Relaxed structures: SrCa2MoN4

Hydrostatic pressure was applied to SrCa2MoN4. The atoms and the lattice relaxed at each pressure.

SrCa2MoN4 (Pmn21), relaxed in N12 (VASP):
{"group": "Pmn2_1", "cell": {"a": 7.689, "b": 6.424, "c": 5.514}, "sites": [["Ca", "4b", 0.2451, 0.6722, 0.5061], ["Mo", "2a", 0, 0.1847, 0.5314], ["N", "2a", 0, 0.2043, 0.862], ["N", "2a", 0, 0.8972, 0.4698], ["N", "4b", 0.2032, 0.3168, 0.4294], ["Sr", "2a", 0, 0.8483, 0.9976]]}

SrCa2MoN4 (Pmn21), at 2 GPa, relaxed in HSE06 (VASP):
{"group": "Pmn2_1", "cell": {"a": 7.808, "b": 6.434, "c": 5.413}, "sites": [["Ca", "4b", 0.2448, 0.6754, 0.4991], ["Mo", "2a", 0, 0.1851, 0.5322], ["N", "2a", 0, 0.2002, 0.8677], ["N", "2a", 0, 0.8981, 0.4692], ["N", "4b", 0.2021, 0.317, 0.436], ["Sr", "2a", 0, 0.8415, 0.9926]]}

SrCa2MoN4 (Pmn21), at 2 GPa, relaxed in PBEsol (VASP):
{"group": "Pmn2_1", "cell": {"a": 7.888, "b": 6.395, "c": 5.254}, "sites": [["Ca", "4b", 0.2456, 0.678, 0.4919], ["Mo", "2a", 0, 0.1843, 0.5303], ["N", "2a", 0, 0.1952, 0.8781], ["N", "2a", 0, 0.8938, 0.4692], ["N", "4b", 0.2035, 0.3186, 0.4415], ["Sr", "2a", 0, 0.8327, 0.9875]]}

SrCa2MoN4 (Pmn21), at 2 GPa, relaxed in r2SCAN (VASP):
{"group": "Pmn2_1", "cell": {"a": 7.931, "b": 6.426, "c": 5.337}, "sites": [["Ca", "4b", 0.2453, 0.6779, 0.4938], ["Mo", "2a", 0, 0.1843, 0.5317], ["N", "2a", 0, 0.1966, 0.8745], ["N", "2a", 0, 0.8949, 0.4691], ["N", "4b", 0.2022, 0.3176, 0.4401], ["Sr", "2a", 0, 0.8335, 0.9889]]}

SrCa2MoN4 (Pmn21), at 2 GPa, relaxed in N12 (VASP):
{"group": "Pmn2_1", "cell": {"a": 7.734, "b": 6.376, "c": 5.38}, "sites": [["Ca", "4b", 0.2451, 0.6745, 0.5004], ["Mo", "2a", 0, 0.1846, 0.5312], ["N", "2a", 0, 0.201, 0.8691], ["N", "2a", 0, 0.8953, 0.4698], ["N", "4b", 0.2033, 0.3177, 0.4337], ["Sr", "2a", 0, 0.8413, 0.9937]]}

SrCa2MoN4 (Pmn21), at 4 GPa, relaxed in HSE06 (VASP):
{"group": "Pmn2_1", "cell": {"a": 9.133, "b": 5.145, "c": 5.043}, "sites": [["Ca", "4b", 0.2494, 0.2547, 0.9729], ["Mo", "2a", 0, 0.1795, 0.5327], ["N", "2a", 0, 0.207, 0.892], ["N", "2a", 0, 0.8294, 0.4874], ["N", "4b", 0.1966, 0.2802, 0.4447], ["Sr", "2a", 0, 0.7201, 0.9847]]}

SrCa2MoN4 (Pmn21), at 4 GPa, relaxed in PBEsol (VASP):
{"group": "Pmn2_1", "cell": {"a": 9.145, "b": 5.068, "c": 4.968}, "sites": [["Ca", "4b", 0.2493, 0.252, 0.9708], ["Mo", "2a", 0, 0.1806, 0.5292], ["N", "2a", 0, 0.2061, 0.8972], ["N", "2a", 0, 0.8225, 0.487], ["N", "4b", 0.1999, 0.2773, 0.4461], ["Sr", "2a", 0, 0.7165, 0.9848]]}

SrCa2MoN4 (Pmn21), at 4 GPa, relaxed in r2SCAN (VASP):
{"group": "Pmn2_1", "cell": {"a": 9.191, "b": 5.12, "c": 5.038}, "sites": [["Ca", "4b", 0.2495, 0.253, 0.9715], ["Mo", "2a", 0, 0.1798, 0.5315], ["N", "2a", 0, 0.2077, 0.8941], ["N", "2a", 0, 0.8253, 0.4879], ["N", "4b", 0.1982, 0.2779, 0.4448], ["Sr", "2a", 0, 0.7179, 0.9859]]}

SrCa2MoN4 (Pmn21), at 4 GPa, relaxed in N12 (VASP):
{"group": "Pmn2_1", "cell": {"a": 9.071, "b": 5.08, "c": 4.988}, "sites": [["Ca", "4b", 0.2494, 0.254, 0.9723], ["Mo", "2a", 0, 0.1793, 0.5313], ["N", "2a", 0, 0.2072, 0.8948], ["N", "2a", 0, 0.8245, 0.4876], ["N", "4b", 0.1988, 0.2784, 0.4441], ["Sr", "2a", 0, 0.7185, 0.9854]]}

SrCa2MoN4 (Pmn21), at 8 GPa, relaxed in HSE06 (VASP):
{"group": "Pmn2_1", "cell": {"a": 9.129, "b": 5.033, "c": 4.956}, "sites": [["Ca", "4b", 0.2495, 0.2511, 0.9698], ["Mo", "2a", 0, 0.1795, 0.5307], ["N", "2a", 0, 0.2055, 0.8957], ["N", "2a", 0, 0.8224, 0.4884], ["N", "4b", 0.1982, 0.2764, 0.4455], ["Sr", "2a", 0, 0.7144, 0.9867]]}

SrCa2MoN4 (Pmn21), at 8 GPa, relaxed in PBEsol (VASP):
{"group": "Pmn2_1", "cell": {"a": 9.125, "b": 4.975, "c": 4.884}, "sites": [["Ca", "4b", 0.2493, 0.2495, 0.9685], ["Mo", "2a", 0, 0.1812, 0.5268], ["N", "2a", 0, 0.2044, 0.9009], ["N", "2a", 0, 0.8169, 0.4871], ["N", "4b", 0.2014, 0.2747, 0.4471], ["Sr", "2a", 0, 0.712, 0.9859]]}

SrCa2MoN4 (Pmn21), at 8 GPa, relaxed in r2SCAN (VASP):
{"group": "Pmn2_1", "cell": {"a": 9.172, "b": 5.025, "c": 4.952}, "sites": [["Ca", "4b", 0.2495, 0.2504, 0.9689], ["Mo", "2a", 0, 0.1799, 0.5295], ["N", "2a", 0, 0.206, 0.8979], ["N", "2a", 0, 0.8192, 0.488], ["N", "4b", 0.1997, 0.2748, 0.4458], ["Sr", "2a", 0, 0.7131, 0.9872]]}

SrCa2MoN4 (Pmn21), at 8 GPa, relaxed in N12 (VASP):
{"group": "Pmn2_1", "cell": {"a": 9.063, "b": 4.979, "c": 4.9}, "sites": [["Ca", "4b", 0.2494, 0.2508, 0.9694], ["Mo", "2a", 0, 0.1799, 0.5292], ["N", "2a", 0, 0.206, 0.8987], ["N", "2a", 0, 0.8186, 0.4881], ["N", "4b", 0.2003, 0.2753, 0.4452], ["Sr", "2a", 0, 0.7137, 0.9869]]}
